Relaxed structures: ScCo2NiC

In ScCo2NiC, a fraction x of the Sc atoms was replaced by La. Every composition used one cell of 10 atoms with 2 of these sites, and the atoms and the lattice relaxed.

ScCo2NiC (P4/mmm), relaxed in MS-PBEl (VASP):
{"group": "P4/mmm", "cell": {"a": 3.766, "c": 3.904}, "sites": [["C", "1d", 0.5, 0.5, 0.5], ["Co", "2e", 0, 0.5, 0.5], ["Ni", "1c", 0.5, 0.5, 0], ["Sc", "1a", 0, 0, 0]]}

ScCo2NiC (P4/mmm), relaxed in HSE06 (our DFT code):
{"group": "P4/mmm", "cell": {"a": 3.723, "c": 3.92}, "sites": [["C", "1d", 0.5, 0.5, 0.5], ["Co", "2e", 0, 0.5, 0.5], ["Ni", "1c", 0.5, 0.5, 0], ["Sc", "1a", 0, 0, 0]]}

ScCo2NiC (P4/mmm), relaxed in LDA (CP2K):
{"group": "P4/mmm", "cell": {"a": 3.716, "c": 3.805}, "sites": [["C", "1d", 0.5, 0.5, 0.5], ["Co", "2e", 0, 0.5, 0.5], ["Ni", "1c", 0.5, 0.5, 0], ["Sc", "1a", 0, 0, 0]]}

LaScCo4Ni2C2 (I4/mmm), relaxed in PBEsol (our DFT code):
{"group": "I4/mmm", "cell": {"a": 5.42, "c": 7.92}, "sites": [["C", "4d", 0, 0.5, 0.25], ["Co", "8f", 0.25, 0.25, 0.25], ["La", "2a", 0, 0, 0], ["Ni", "4c", 0, 0.5, 0], ["Sc", "2b", 0, 0, 0.5]]}

LaScCo4Ni2C2 (I4/mmm), relaxed in MS-PBEl (VASP):
{"group": "I4/mmm", "cell": {"a": 5.434, "c": 8.051}, "sites": [["C", "4d", 0, 0.5, 0.25], ["Co", "8f", 0.25, 0.25, 0.25], ["La", "2a", 0, 0, 0], ["Ni", "4c", 0, 0.5, 0], ["Sc", "2b", 0, 0, 0.5]]}

LaScCo4Ni2C2 (I4/mmm), relaxed in r2SCAN+rVV10 (our DFT code):
{"group": "I4/mmm", "cell": {"a": 5.424, "c": 7.993}, "sites": [["C", "4d", 0, 0.5, 0.25], ["Co", "8f", 0.25, 0.25, 0.25], ["La", "2a", 0, 0, 0], ["Ni", "4c", 0, 0.5, 0], ["Sc", "2b", 0, 0, 0.5]]}

LaScCo4Ni2C2 (I4/mmm), relaxed in HSE06 (our DFT code):
{"group": "I4/mmm", "cell": {"a": 5.373, "c": 8.146}, "sites": [["C", "4d", 0, 0.5, 0.25], ["Co", "8f", 0.25, 0.25, 0.25], ["La", "2a", 0, 0, 0], ["Ni", "4c", 0, 0.5, 0], ["Sc", "2b", 0, 0, 0.5]]}

LaScCo4Ni2C2 (I4/mmm), relaxed in LDA (CP2K):
{"group": "I4/mmm", "cell": {"a": 5.38, "c": 7.854}, "sites": [["C", "4d", 0, 0.5, 0.25], ["Co", "8f", 0.25, 0.25, 0.25], ["La", "2a", 0, 0, 0], ["Ni", "4c", 0, 0.5, 0], ["Sc", "2b", 0, 0, 0.5]]}

LaCo2NiC (P4/mmm), relaxed in r2SCAN (our DFT code):
{"group": "P4/mmm", "cell": {"a": 3.919, "c": 4.157}, "sites": [["C", "1d", 0.5, 0.5, 0.5], ["Co", "2e", 0, 0.5, 0.5], ["La", "1a", 0, 0, 0], ["Ni", "1c", 0.5, 0.5, 0]]}

LaCo2NiC (P4/mmm), relaxed in PBEsol (our DFT code):
{"group": "P4/mmm", "cell": {"a": 3.91, "c": 4.071}, "sites": [["C", "1d", 0.5, 0.5, 0.5], ["Co", "2e", 0, 0.5, 0.5], ["La", "1a", 0, 0, 0], ["Ni", "1c", 0.5, 0.5, 0]]}

LaCo2NiC (P4/mmm), relaxed in MS-PBEl (VASP):
{"group": "P4/mmm", "cell": {"a": 3.914, "c": 4.15}, "sites": [["C", "1d", 0.5, 0.5, 0.5], ["Co", "2e", 0, 0.5, 0.5], ["La", "1a", 0, 0, 0], ["Ni", "1c", 0.5, 0.5, 0]]}

LaCo2NiC (P4/mmm), relaxed in r2SCAN+rVV10 (our DFT code):
{"group": "P4/mmm", "cell": {"a": 3.911, "c": 4.132}, "sites": [["C", "1d", 0.5, 0.5, 0.5], ["Co", "2e", 0, 0.5, 0.5], ["La", "1a", 0, 0, 0], ["Ni", "1c", 0.5, 0.5, 0]]}

LaCo2NiC (P4/mmm), relaxed in HSE06 (our DFT code):
{"group": "P4/mmm", "cell": {"a": 3.869, "c": 4.235}, "sites": [["C", "1d", 0.5, 0.5, 0.5], ["Co", "2e", 0, 0.5, 0.5], ["La", "1a", 0, 0, 0], ["Ni", "1c", 0.5, 0.5, 0]]}
